Relaxed structures: Y3Ir2Pd

The amount of Co in Y3Ir2Pd was varied, by putting it in place of one Ir atom in cells of 24 and 12 atoms. In each cell the atoms and the lattice relaxed.

Y3Ir2Pd (Cmmm), relaxed in HSE06:
{"group": "Cmmm", "cell": {"a": 4.93, "b": 14.803, "c": 3.334}, "sites": [["Ir", "4j", 0, 0.165, 0.5], ["Pd", "2c", 0, 0.5, 0.5], ["Y", "2a", 0, 0, 0], ["Y", "4i", 0, 0.3293, 0]]}

Y3Ir2Pd (Cmmm), relaxed in HISS:
{"group": "Cmmm", "cell": {"a": 4.924, "b": 14.788, "c": 3.335}, "sites": [["Ir", "4j", 0, 0.1653, 0.5], ["Pd", "2c", 0, 0.5, 0.5], ["Y", "2a", 0, 0, 0], ["Y", "4i", 0, 0.3293, 0]]}

Co substituting for Ir in Y3Ir2Pd (Cmmm), 12.5% Co, spin-polarized, relaxed in r2SCAN:
24
Lattice="4.9017 0 6.7973 -4.902 0 6.7975 2.4509 -7.3432 3.3986" pbc="T T T"
Y 0.001 -0.011 0.009
Y 2.451 -2.497 3.407
Ir 2.447 -4.922 5.079
Ir 0 -2.405 5.098
Y 2.452 -7.335 6.8
Y 0.008 -4.84 6.789
Y 4.893 -4.839 6.791
Y -2.451 -2.497 6.789
Y 2.451 -2.508 6.795
Pd -0.022 -7.32 8.493
Pd 4.923 -7.32 8.5
Co -2.451 -4.918 8.497
Ir 2.451 -4.917 8.497
Ir -0.019 -2.438 8.494
Ir 4.921 -2.438 8.5
Pd 2.451 -0.035 8.497
Y 2.45 -7.335 10.193
Y 0.008 -4.839 10.203
Y 4.893 -4.84 10.204
Y 2.45 -2.508 10.199
Y -0.001 -0.011 10.187
Pd 0 -7.341 11.895
Ir 2.454 -4.922 11.915
Ir 0 -2.426 11.895

Co substituting for Ir in Y3Ir2Pd (Cmmm), 12.5% Co, spin-polarized, relaxed in PBEsol:
24
Lattice="4.8531 0 6.6992 -4.8547 0 6.7003 2.4266 -7.2728 3.3496" pbc="T T T"
Ir 2.425 -4.875 5.016
Ir -0.001 -2.394 5.025
Y 2.428 -7.27 6.698
Y -0.01 -4.798 6.704
Y -2.429 -2.486 6.706
Y 2.427 -2.48 6.696
Pd -0.008 -7.269 8.376
Pd 4.86 -7.269 8.373
Co -2.428 -4.86 8.375
Ir 2.426 -4.873 8.374
Ir -0.01 -2.403 8.377
Ir 4.862 -2.403 8.372
Pd -2.428 0 8.375
Pd 2.426 -0.015 8.374
Y -2.427 -7.262 10.043
Y -0.01 -4.796 10.046
Y 4.862 -4.798 10.045
Y -2.427 -2.486 10.044
Y 2.424 -7.27 10.051
Y 2.424 -2.48 10.053
Ir 2.427 -4.875 11.732
Ir -0.001 -2.398 11.725
Y 2.424 -7.262 13.406
Y 0.008 -4.796 13.403

Co substituting for Ir in Y3Ir2Pd (Cmmm), 12.5% Co, spin-polarized, relaxed in HSE06:
24
Lattice="4.9109 0 6.7701 -4.9102 0 6.7696 2.4554 -7.3565 3.3851" pbc="T T T"
Y 2.454 -2.499 3.402
Ir 2.45 -4.925 5.065
Ir 0 -2.416 5.077
Y 2.456 -7.345 6.776
Y 0.019 -4.845 6.757
Y 4.892 -4.844 6.758
Y -2.454 -2.499 6.753
Y 2.455 -2.514 6.769
Y 4.911 -0.021 6.788
Pd -0.019 -7.339 8.458
Pd 4.93 -7.339 8.467
Co -2.455 -4.925 8.462
Ir 2.456 -4.917 8.462
Ir -0.018 -2.444 8.458
Ir 4.93 -2.444 8.467
Pd 2.456 -0.035 8.462
Y 2.455 -7.345 10.149
Y 0 -0.021 10.137
Y 0.019 -4.844 10.167
Y 4.893 -4.845 10.167
Y 2.457 -2.514 10.156
Pd 0.001 -7.35 11.847
Ir 0.001 -2.437 11.847
Ir 2.461 -4.925 11.86

Co substituting for Ir in Y3Ir2Pd (Cmmm), 12.5% Co, spin-polarized, relaxed in HISS:
24
Lattice="4.9112 0 6.762 -4.9092 0 6.7606 2.4556 -7.3588 3.381" pbc="T T T"
Y 0 -0.024 0.021
Y 2.454 -2.5 3.398
Ir 2.45 -4.922 5.065
Ir 0.001 -2.423 5.071
Y 0.021 -4.846 6.749
Y 4.891 -4.844 6.749
Y -2.453 -2.5 6.744
Y 2.457 -7.347 6.769
Y 2.455 -2.514 6.761
Pd -0.011 -7.354 8.448
Ir -0.014 -2.446 8.448
Pd 4.924 -7.354 8.456
Co -2.454 -4.921 8.451
Ir 2.456 -4.913 8.452
Ir 4.927 -2.446 8.456
Pd 2.456 -0.028 8.452
Y 2.455 -7.347 10.135
Y 2.458 -2.514 10.143
Y 0.001 -0.024 10.121
Y 0.022 -4.844 10.155
Y 4.892 -4.846 10.155
Pd 0.002 -7.346 11.832
Ir 2.463 -4.922 11.839
Ir 0.002 -2.441 11.832

Co substituting for Ir in Y3Ir2Pd (Cmmm), 25% Co, spin-polarized, relaxed in r2SCAN:
12
Lattice="4.8795 0.0148 3.4359 -4.8795 -0.0148 3.4359 2.4175 -7.2908 0" pbc="T T T"
Pd 0.008 -7.294 1.718
Pd 4.823 -7.27 1.718
Co 2.432 -4.877 1.718
Ir 0.018 -2.422 1.718
Y -0.012 -4.807 3.435
Y 4.868 -4.792 3.437
Y -2.449 -2.49 3.431
Y 2.43 -2.476 3.441
Y -0.001 -0.009 3.451
Ir 2.428 -4.881 5.154
Ir -0.038 -2.419 5.154
Y -0.001 -0.009 6.856

Co substituting for Ir in Y3Ir2Pd (Cmmm), 25% Co, spin-polarized, relaxed in PBEsol:
12
Lattice="4.8448 -0.0053 3.35 -4.8448 0.0053 3.35 2.4303 -7.2515 0" pbc="T T T"
Y 2.43 -7.235 0.004
Pd 4.842 -7.252 1.675
Co 2.427 -4.85 1.675
Ir 0.016 -2.395 1.675
Pd -2.413 -0.01 1.675
Y 2.43 -7.235 3.346
Y 0.004 -4.782 3.35
Y 2.426 -2.486 3.343
Y 4.849 -4.787 3.35
Y -2.419 -2.481 3.357
Ir 2.426 -4.861 5.025
Ir -0.008 -2.386 5.025

Co substituting for Ir in Y3Ir2Pd (Cmmm), 25% Co, spin-polarized, relaxed in HSE06:
12
Lattice="4.8842 0.0244 3.4402 -4.8842 -0.0244 3.4402 2.4056 -7.2928 0" pbc="T T T"
Pd -0.015 -7.298 1.72
Pd 4.82 -7.277 1.72
Co 2.429 -4.873 1.72
Ir 0.006 -2.426 1.72
Y -0.019 -4.805 3.439
Y 4.865 -4.781 3.441
Y -2.458 -2.491 3.432
Y 2.426 -2.467 3.449
Y -0.002 -0.019 3.466
Ir 2.422 -4.872 5.16
Ir -0.039 -2.429 5.16
Y -0.002 -0.019 6.855

Co substituting for Ir in Y3Ir2Pd (Cmmm), 25% Co, spin-polarized, relaxed in HISS:
12
Lattice="4.8836 0.0241 3.4445 -4.8836 -0.0241 3.4445 2.4058 -7.2929 0" pbc="T T T"
Pd -0.026 -7.3 1.722
Co 2.428 -4.866 1.722
Ir 0 -2.427 1.722
Pd 2.427 0.005 1.722
Y -0.019 -4.803 3.443
Y 4.865 -4.779 3.446
Y -2.458 -2.49 3.437
Y 2.426 -2.466 3.452
Y -0.002 -0.02 3.471
Ir 2.422 -4.867 5.167
Ir -0.031 -2.432 5.167
Y -0.002 -0.02 6.862
